Relaxed structures: HfPtGe

Biaxial strain was applied to HfPtGe in the (111) plane. Positive strain is tensile. Indices refer to the conventional cell of the ordered crystal (F-43m). The atoms and the rest of the lattice relaxed, so that the only stress is the imposed one.

HfPtGe (F-43m), +0.8% biaxial strain in the (111) plane, relaxed in r2SCAN (VASP):
{"group": "R3m", "cell": {"a": 4.367, "c": 10.549}, "sites": [["Ge", "3a", 0, 0, 0.4993], ["Hf", "3a", 0, 0, 0.001], ["Pt", "3a", 0, 0, 0.7497]]}

HfPtGe (F-43m), +0.8% biaxial strain in the (111) plane, relaxed in PBEsol (Quantum ESPRESSO):
{"group": "R3m", "cell": {"a": 4.357, "c": 10.521}, "sites": [["Ge", "3a", 0, 0, 0.5008], ["Hf", "3a", 0, 0, 0.9989], ["Pt", "3a", 0, 0, 0.2503]]}

HfPtGe (F-43m), +1.6% biaxial strain in the (111) plane, relaxed in r2SCAN (VASP):
{"group": "R3m", "cell": {"a": 4.402, "c": 10.487}, "sites": [["Ge", "3a", 0, 0, 0.4985], ["Hf", "3a", 0, 0, 0.002], ["Pt", "3a", 0, 0, 0.7495]]}

HfPtGe (F-43m), +1.6% biaxial strain in the (111) plane, relaxed in PBEsol (Quantum ESPRESSO):
{"group": "R3m", "cell": {"a": 4.391, "c": 10.456}, "sites": [["Ge", "3a", 0, 0, 0.4984], ["Hf", "3a", 0, 0, 0.0021], ["Pt", "3a", 0, 0, 0.7494]]}

HfPtGe (F-43m), +2.4% biaxial strain in the (111) plane, relaxed in r2SCAN (VASP):
{"group": "R3m", "cell": {"a": 4.437, "c": 10.427}, "sites": [["Ge", "3a", 0, 0, 0.4978], ["Hf", "3a", 0, 0, 0.003], ["Pt", "3a", 0, 0, 0.7493]]}

HfPtGe (F-43m), +2.4% biaxial strain in the (111) plane, relaxed in PBEsol (Quantum ESPRESSO):
{"group": "R3m", "cell": {"a": 4.426, "c": 10.393}, "sites": [["Ge", "3a", 0, 0, 0.4976], ["Hf", "3a", 0, 0, 0.0032], ["Pt", "3a", 0, 0, 0.7492]]}

HfPtGe (F-43m), +2.4% biaxial strain in the (111) plane, other dimensions held, relaxed in r2SCAN (VASP):
{"group": "R3m", "cell": {"a": 4.437, "c": 10.613}, "sites": [["Ge", "3a", 0, 0, 0.4989], ["Hf", "3a", 0, 0, 0.0016], ["Pt", "3a", 0, 0, 0.7496]]}

HfPtGe (F-43m), +2.4% biaxial strain in the (111) plane, other dimensions held, relaxed in PBEsol (Quantum ESPRESSO):
{"group": "R3m", "cell": {"a": 4.426, "c": 10.587}, "sites": [["Ge", "3a", 0, 0, 0.4988], ["Hf", "3a", 0, 0, 0.0017], ["Pt", "3a", 0, 0, 0.7495]]}
